Relaxed structures: LaIr2In2

Films of LaIr2In2 with (100) faces were cut to different thicknesses. Each has the bulk's composition, and bare surfaces. Indices refer to the conventional cell of the ordered crystal (I4/mmm). The in-plane lattice was held at the bulk's, and all atoms relaxed.

LaIr2In2 (I4/mmm), relaxed in r2SCAN:
{"group": "I4/mmm", "cell": {"a": 4.353, "c": 11.685}, "sites": [["In", "4d", 0, 0.5, 0.25], ["Ir", "4e", 0, 0, 0.3961], ["La", "2a", 0, 0, 0]]}

LaIr2In2 (I4/mmm), relaxed in PBEsol:
{"group": "I4/mmm", "cell": {"a": 4.303, "c": 11.671}, "sites": [["In", "4d", 0, 0.5, 0.25], ["Ir", "4e", 0, 0, 0.3962], ["La", "2a", 0, 0, 0]]}

The (100) surface of LaIr2In2 (I4/mmm), 4.3 Å film, relaxed in r2SCAN:
10
Lattice="11.6879 0 0 0 4.3522 0 0 0 15.1486" pbc="T T F"
In 2.81 0 6.336
In 8.878 0 6.336
Ir 1.225 2.176 6.758
La 5.844 2.176 6.783
Ir 10.463 2.176 6.758
La 0 0 8.366
Ir 4.619 0 8.391
Ir 7.069 0 8.391
In 3.034 2.176 8.812
In 8.654 2.176 8.812

The (100) surface of LaIr2In2 (I4/mmm), 4.3 Å film, relaxed in PBEsol:
10
Lattice="11.6703 0 0 0 4.3041 0 0 0 15.1486" pbc="T T F"
In 2.819 0 6.346
In 8.851 0 6.346
Ir 1.225 2.152 6.748
Ir 10.445 2.152 6.748
La 5.835 2.152 6.82
La 0 0 8.328
Ir 4.61 0 8.401
Ir 7.06 0 8.401
In 3.016 2.152 8.803
In 8.654 2.152 8.803

The (100) surface of LaIr2In2 (I4/mmm), 6.4 Å film, relaxed in r2SCAN:
15
Lattice="11.6879 0 0 0 4.3522 0 0 0 17.2972" pbc="T T F"
In 2.752 0 6.294
In 8.936 0 6.294
Ir 1.215 2.176 6.512
Ir 10.473 2.176 6.512
La 5.844 2.176 6.889
La 0 0 8.649
Ir 4.505 0 8.649
Ir 7.183 0 8.649
In 2.798 2.176 8.649
In 8.89 2.176 8.649
La 5.844 2.176 10.408
Ir 1.215 2.176 10.785
Ir 10.473 2.176 10.785
In 2.752 0 11.003
In 8.936 0 11.003

The (100) surface of LaIr2In2 (I4/mmm), 6.4 Å film, relaxed in PBEsol:
15
Lattice="11.6703 0 0 0 4.3041 0 0 0 17.2972" pbc="T T F"
In 2.763 0 6.316
In 8.908 0 6.316
Ir 1.211 2.152 6.534
Ir 10.459 2.152 6.534
La 5.835 2.152 6.907
La 0 0 8.649
Ir 4.512 0 8.649
Ir 7.159 0 8.649
In 2.801 2.152 8.649
In 8.869 2.152 8.649
La 5.835 2.152 10.39
Ir 1.211 2.152 10.764
Ir 10.459 2.152 10.764
In 2.763 0 10.981
In 8.908 0 10.981

The (100) surface of LaIr2In2 (I4/mmm), 8.6 Å film, relaxed in r2SCAN:
20
Lattice="11.6879 0 0 0 4.3522 0 0 0 19.4458" pbc="T T F"
In 2.767 0 6.282
In 8.92 0 6.282
Ir 1.209 2.176 6.59
Ir 10.479 2.176 6.59
La 5.844 2.176 6.823
La 0 0 8.504
Ir 4.592 0 8.456
Ir 7.096 0 8.456
In 2.863 2.176 8.69
In 8.825 2.176 8.69
In 2.981 0 10.756
In 8.707 0 10.756
La 5.844 2.176 10.941
Ir 1.252 2.176 10.99
Ir 10.436 2.176 10.99
La 0 0 12.622
Ir 4.635 0 12.856
Ir 7.052 0 12.856
In 3.076 2.176 13.164
In 8.611 2.176 13.164

The (100) surface of LaIr2In2 (I4/mmm), 8.6 Å film, relaxed in PBEsol:
20
Lattice="11.6703 0 0 0 4.3041 0 0 0 19.4458" pbc="T T F"
In 2.769 0 6.308
In 8.901 0 6.308
Ir 1.204 2.152 6.611
Ir 10.466 2.152 6.611
La 5.835 2.152 6.879
La 0 0 8.519
Ir 4.581 0 8.479
Ir 7.089 0 8.479
In 2.856 2.152 8.693
In 8.814 2.152 8.693
In 2.979 0 10.753
In 8.691 0 10.753
La 5.835 2.152 10.927
Ir 1.254 2.152 10.966
Ir 10.416 2.152 10.966
La 0 0 12.566
Ir 4.631 0 12.835
Ir 7.039 0 12.835
In 3.066 2.152 13.138
In 8.604 2.152 13.138
